Relaxed structures: MnSnH3

Sheets with different numbers of (010) layers were taken from layered MnSnH3, stacked as in the bulk. Indices refer to the conventional cell of the ordered crystal (Cmcm). Each sheet stands free in vacuum, and its atoms and in-plane lattice relaxed.

MnSnH3 (Cmcm), relaxed in PBE+D3(BJ) (VASP):
{"group": "Cmcm", "cell": {"a": 2.975, "b": 13.823, "c": 4.374}, "sites": [["H", "4c", 0, 0.3386, 0.75], ["H", "8f", 0, 0.1952, 0.06], ["Mn", "4c", 0, 0.1021, 0.25], ["Sn", "4c", 0, 0.4191, 0.25]]}

MnSnH3 (Cmcm), relaxed in LDA (SIESTA):
{"group": "Cmcm", "cell": {"a": 2.944, "b": 13.804, "c": 4.357}, "sites": [["H", "4c", 0, 0.3382, 0.75], ["H", "8f", 0, 0.1947, 0.0623], ["Mn", "4c", 0, 0.1014, 0.25], ["Sn", "4c", 0, 0.4209, 0.25]]}

A sheet of MnSnH3 (Cmcm), 1 layer, relaxed in PBE+D3(BJ) (VASP):
10
Lattice="4.3433 0 0 0 2.9526 0 0 0 18.3012" pbc="T T F"
H 0.258 0 6.355
H 1.914 0 6.355
H 1.086 1.476 6.796
Mn 1.086 0 7.64
Sn 3.257 1.476 8.025
Sn 1.086 1.476 10.276
Mn 3.257 0 10.661
H 3.257 1.476 11.505
H 2.43 0 11.946
H 4.085 0 11.946

A sheet of MnSnH3 (Cmcm), 1 layer, relaxed in LDA (SIESTA):
10
Lattice="4.3241 0 0 0 2.9271 0 0 0 18.3012" pbc="T T F"
H 0.265 0 6.415
H 1.897 0 6.415
H 1.081 1.464 6.846
Mn 1.081 0 7.697
Sn 3.243 1.464 8.053
Sn 1.081 1.464 10.248
Mn 3.243 0 10.604
H 3.243 1.464 11.455
H 2.427 0 11.886
H 4.06 0 11.886

A sheet of MnSnH3 (Cmcm), 2 layers, relaxed in PBE+D3(BJ) (VASP) (doubtful):
20
Lattice="4.3504 0 0 0 2.9643 0 0 0 25.0996" pbc="T T F"
H 0.262 0 6.249
H 1.914 0 6.249
H 1.088 1.482 6.7
Mn 1.088 0 7.537
Sn 3.263 1.482 7.896
Sn 1.088 1.482 10.145
Mn 3.263 0 10.472
H 3.263 1.482 11.303
H 2.434 0 11.757
H 4.092 0 11.757
H 0.258 1.482 13.342
H 1.917 1.482 13.342
H 1.088 0 13.797
Mn 1.088 1.482 14.628
Sn 3.263 0 14.954
Sn 1.088 0 17.204
Mn 3.263 1.482 17.563
H 3.263 0 18.4
H 2.437 1.482 18.851
H 4.089 1.482 18.851

A sheet of MnSnH3 (Cmcm), 2 layers, relaxed in LDA (SIESTA) (doubtful):
20
Lattice="4.3353 0 0 0 2.9333 0 0 0 25.0996" pbc="T T F"
H 0.268 0 6.345
H 1.899 0 6.345
H 1.084 1.467 6.781
Mn 1.084 0 7.628
Sn 3.251 1.467 7.973
Sn 1.084 1.467 10.166
Mn 3.251 0 10.496
H 3.251 1.467 11.34
H 2.433 0 11.783
H 4.07 0 11.783
H 0.265 1.467 13.317
H 1.903 1.467 13.317
H 1.084 0 13.76
Mn 1.084 1.467 14.603
Sn 3.251 0 14.934
Sn 1.084 0 17.127
Mn 3.251 1.467 17.472
H 3.251 0 18.318
H 2.436 1.467 18.755
H 4.067 1.467 18.755
